Relaxed structures: NbMoSeTe3

A uniaxial stress strained NbMoSeTe3 along [1-100]. Positive strain is tensile. Indices refer to the conventional cell of the ordered crystal (P-6m2). The atoms and the rest of the lattice relaxed, so that the only stress is the imposed one.

NbMoSeTe3 (P-6m2), relaxed in BEEF-vdW (VASP):
{"group": "P-6m2", "cell": {"a": 3.576, "c": 28.44}, "sites": [["Mo", "2g", 0, 0, 0.2434], ["Nb", "1e", "2/3", "1/3", 0], ["Nb", "1f", "2/3", "1/3", 0.5], ["Se", "2g", 0, 0, 0.0582], ["Te", "2g", 0, 0, 0.4333], ["Te", "2i", "2/3", "1/3", 0.1795], ["Te", "2i", "2/3", "1/3", 0.307]]}

NbMoSeTe3 (P-6m2), -0.75% uniaxial strain along [1-100], relaxed in r2SCAN+rVV10 (VASP):
{"group": "Amm2", "cell": {"a": 27.534, "b": 3.567, "c": 6.119}, "sites": [["Mo", "4c", 0.2425, 0, 0.3336], ["Nb", "2a", 0, 0, 0.9995], ["Nb", "2b", 0.5, 0, 0], ["Se", "4c", 0.0594, 0, 0.3335], ["Te", "4c", 0.1773, 0, 0.9995], ["Te", "4c", 0.3076, 0, 0.9995], ["Te", "4c", 0.4318, 0, 0.3342]]}

NbMoSeTe3 (P-6m2), -0.75% uniaxial strain along [1-100], relaxed in rev-vdW-DF2 (VASP):
{"group": "Amm2", "cell": {"a": 27.151, "b": 3.554, "c": 6.096}, "sites": [["Mo", "4c", 0.2426, 0, 0.3334], ["Nb", "2a", 0, 0, 0.0002], ["Nb", "2b", 0.5, 0, 0.9996], ["Se", "4c", 0.0607, 0, 0.3342], ["Te", "4c", 0.1758, 0, 0.9993], ["Te", "4c", 0.3093, 0, 0.9993], ["Te", "4c", 0.4302, 0, 0.3339]]}

NbMoSeTe3 (P-6m2), -0.75% uniaxial strain along [1-100], relaxed in BEEF-vdW (VASP):
{"group": "Amm2", "cell": {"a": 28.475, "b": 3.585, "c": 6.147}, "sites": [["Mo", "4c", 0.2433, 0, 0.3337], ["Nb", "2a", 0, 0, 0.9991], ["Nb", "2b", 0.5, 0, 0.0001], ["Se", "4c", 0.0582, 0, 0.3331], ["Te", "4c", 0.1794, 0, 0.9996], ["Te", "4c", 0.307, 0, 0.9996], ["Te", "4c", 0.4332, 0, 0.3345]]}

NbMoSeTe3 (P-6m2), -1.5% uniaxial strain along [1-100], relaxed in r2SCAN+rVV10 (VASP):
{"group": "Amm2", "cell": {"a": 27.591, "b": 3.575, "c": 6.073}, "sites": [["Mo", "4c", 0.2426, 0, 0.3331], ["Nb", "2a", 0, 0, 0.0008], ["Nb", "2b", 0.5, 0, 0.9996], ["Se", "4c", 0.0594, 0, 0.3355], ["Te", "4c", 0.1774, 0, 0.9983], ["Te", "4c", 0.3076, 0, 0.9982], ["Te", "4c", 0.4318, 0, 0.3346]]}

NbMoSeTe3 (P-6m2), -1.5% uniaxial strain along [1-100], relaxed in rev-vdW-DF2 (VASP):
{"group": "Amm2", "cell": {"a": 27.216, "b": 3.561, "c": 6.05}, "sites": [["Mo", "4c", 0.2424, 0, 0.3334], ["Nb", "2a", 0, 0, 0.0006], ["Nb", "2b", 0.5, 0, 0.9991], ["Se", "4c", 0.0607, 0, 0.3354], ["Te", "4c", 0.1757, 0, 0.9985], ["Te", "4c", 0.3092, 0, 0.9984], ["Te", "4c", 0.4302, 0, 0.3345]]}

NbMoSeTe3 (P-6m2), -1.5% uniaxial strain along [1-100], relaxed in BEEF-vdW (VASP):
{"group": "Amm2", "cell": {"a": 28.554, "b": 3.593, "c": 6.101}, "sites": [["Mo", "4c", 0.2435, 0, 0.3331], ["Nb", "2a", 0, 0, 0.0007], ["Nb", "2b", 0.5, 0, 0.9997], ["Se", "4c", 0.0582, 0, 0.3355], ["Te", "4c", 0.1796, 0, 0.9982], ["Te", "4c", 0.3071, 0, 0.9981], ["Te", "4c", 0.4332, 0, 0.3349]]}

NbMoSeTe3 (P-6m2), -2.25% uniaxial strain along [1-100], relaxed in r2SCAN+rVV10 (VASP):
{"group": "Amm2", "cell": {"a": 27.652, "b": 3.583, "c": 6.027}, "sites": [["Mo", "4c", 0.2428, 0, 0.3332], ["Nb", "2a", 0, 0, 0.0004], ["Nb", "2b", 0.5, 0, 0.9997], ["Se", "4c", 0.0594, 0, 0.3359], ["Te", "4c", 0.1775, 0, 0.9976], ["Te", "4c", 0.3078, 0, 0.9976], ["Te", "4c", 0.4318, 0, 0.3356]]}

NbMoSeTe3 (P-6m2), -2.25% uniaxial strain along [1-100], relaxed in rev-vdW-DF2 (VASP):
{"group": "Amm2", "cell": {"a": 27.285, "b": 3.569, "c": 6.004}, "sites": [["Mo", "4c", 0.2423, 0, 0.3335], ["Nb", "2a", 0, 0, 0.9995], ["Nb", "2b", 0.5, 0, 0.9998], ["Se", "4c", 0.0607, 0, 0.3351], ["Te", "4c", 0.1755, 0, 0.9977], ["Te", "4c", 0.309, 0, 0.9976], ["Te", "4c", 0.4301, 0, 0.3366]]}

NbMoSeTe3 (P-6m2), -2.25% uniaxial strain along [1-100], relaxed in BEEF-vdW (VASP):
{"group": "Amm2", "cell": {"a": 28.6, "b": 3.601, "c": 6.055}, "sites": [["Mo", "4c", 0.2434, 0, 0.3333], ["Nb", "2a", 0, 0, 0.0004], ["Nb", "2b", 0.5, 0, 0.9994], ["Se", "4c", 0.0582, 0, 0.336], ["Te", "4c", 0.1795, 0, 0.9975], ["Te", "4c", 0.307, 0, 0.9975], ["Te", "4c", 0.4331, 0, 0.3358]]}

NbMoSeTe3 (P-6m2), -2.25% uniaxial strain along [1-100], other dimensions held, relaxed in r2SCAN+rVV10 (VASP):
{"group": "Amm2", "cell": {"a": 27.481, "b": 3.56, "c": 6.027}, "sites": [["Mo", "4c", 0.2427, 0, 0.333], ["Nb", "2a", 0, 0, 0.0013], ["Nb", "2b", 0.5, 0, 0.9993], ["Se", "4c", 0.0598, 0, 0.3363], ["Te", "4c", 0.177, 0, 0.9979], ["Te", "4c", 0.3083, 0, 0.9978], ["Te", "4c", 0.4313, 0, 0.3346]]}

NbMoSeTe3 (P-6m2), -2.25% uniaxial strain along [1-100], other dimensions held, relaxed in rev-vdW-DF2 (VASP):
{"group": "Amm2", "cell": {"a": 27.089, "b": 3.546, "c": 6.004}, "sites": [["Mo", "4c", 0.2423, 0, 0.3335], ["Nb", "2a", 0, 0, 0.9997], ["Nb", "2b", 0.5, 0, 0.9997], ["Se", "4c", 0.0612, 0, 0.3348], ["Te", "4c", 0.175, 0, 0.9982], ["Te", "4c", 0.3096, 0, 0.9981], ["Te", "4c", 0.4295, 0, 0.3358]]}

NbMoSeTe3 (P-6m2), -2.25% uniaxial strain along [1-100], other dimensions held, relaxed in BEEF-vdW (VASP):
{"group": "Amm2", "cell": {"a": 28.447, "b": 3.576, "c": 6.055}, "sites": [["Mo", "4c", 0.2432, 0, 0.3326], ["Nb", "2a", 0, 0, 0.0023], ["Nb", "2b", 0.5, 0, 0.999], ["Se", "4c", 0.0586, 0, 0.3373], ["Te", "4c", 0.1788, 0, 0.9974], ["Te", "4c", 0.3073, 0, 0.9973], ["Te", "4c", 0.4326, 0, 0.3348]]}
